Relaxed structures: Ni2NH

Hydrostatic pressure was applied to Ni2NH. The atoms and the lattice relaxed at each pressure.

Ni2NH (P-4m2), at 4 GPa, relaxed in PBEsol (GPAW):
{"group": "P-4m2", "cell": {"a": 2.601, "c": 4.667}, "sites": [["H", "1b", 0.5, 0.5, 0], ["N", "1c", 0.5, 0.5, 0.5], ["Ni", "2g", 0, 0.5, 0.772]]}

Ni2NH (P-4m2), at 8 GPa, relaxed in PBEsol (GPAW):
{"group": "P-4m2", "cell": {"a": 2.582, "c": 4.649}, "sites": [["H", "1b", 0.5, 0.5, 0], ["N", "1c", 0.5, 0.5, 0.5], ["Ni", "2g", 0, 0.5, 0.7732]]}

Ni2NH (P-4m2), at 16 GPa, relaxed in PBEsol (GPAW):
{"group": "P-4m2", "cell": {"a": 2.547, "c": 4.62}, "sites": [["H", "1b", 0.5, 0.5, 0], ["N", "1c", 0.5, 0.5, 0.5], ["Ni", "2g", 0, 0.5, 0.7752]]}
